Relaxed structures: Mg2ZnO3

In Mg2ZnO3, every Zn atom was replaced by Cd or Hg. Each began in the structure of Mg2ZnO3, and the atoms and the lattice relaxed within its symmetry.

Mg2ZnO3 (C2/c), relaxed in r2SCAN:
{"group": "C2/c", "cell": {"a": 5.179, "b": 8.957, "c": 5.183, "beta": 109.63}, "sites": [["Mg", "4e", 0, 0.0835, 0.75], ["Mg", "4e", 0, 0.2516, 0.25], ["O", "4c", 0.25, 0.25, 0], ["O", "8f", 0.2441, 0.0852, 0.5015], ["Zn", "4e", 0, 0.4179, 0.75]]}

Mg2CdO3 (C2/c), relaxed in r2SCAN:
{"group": "C2/c", "cell": {"a": 5.418, "b": 9.358, "c": 5.366, "beta": 109.58}, "sites": [["Cd", "4e", 0, 0.4211, 0.75], ["Mg", "4e", 0, 0.0862, 0.75], ["Mg", "4e", 0, 0.2486, 0.25], ["O", "4c", 0.25, 0.25, 0], ["O", "8f", 0.2237, 0.0934, 0.5074]]}

Mg2HgO3 (C2/c), unstable to distortion according to a learned potential, relaxed in PBEsol:
{"group": "C2/c", "cell": {"a": 5.602, "b": 9.394, "c": 5.494, "beta": 111.99}, "sites": [["Hg", "4e", 0, 0.4256, 0.75], ["Mg", "4e", 0, 0.0853, 0.75], ["Mg", "4e", 0, 0.251, 0.25], ["O", "4c", 0.25, 0.25, 0], ["O", "8f", 0.2109, 0.0978, 0.5155]]}

Mg2CdO3 (C2/c), held on the lattice of Mg2ZnO3, relaxed in r2SCAN:
{"group": "C2/c", "cell": {"a": 5.179, "b": 8.957, "c": 5.183, "beta": 109.62}, "sites": [["Cd", "4e", 0, 0.4226, 0.75], ["Mg", "4e", 0, 0.0847, 0.75], ["Mg", "4e", 0, 0.2511, 0.25], ["O", "4c", 0.25, 0.25, 0], ["O", "8f", 0.2204, 0.0943, 0.5048]]}

Mg2CdO3 (C2/c), held on the lattice of Mg2ZnO3, relaxed in PBEsol:
{"group": "C2/c", "cell": {"a": 5.183, "b": 8.968, "c": 5.19, "beta": 109.6}, "sites": [["Cd", "4e", 0, 0.4225, 0.75], ["Mg", "4e", 0, 0.0844, 0.75], ["Mg", "4e", 0, 0.2517, 0.25], ["O", "4c", 0.25, 0.25, 0], ["O", "8f", 0.2206, 0.0942, 0.5044]]}
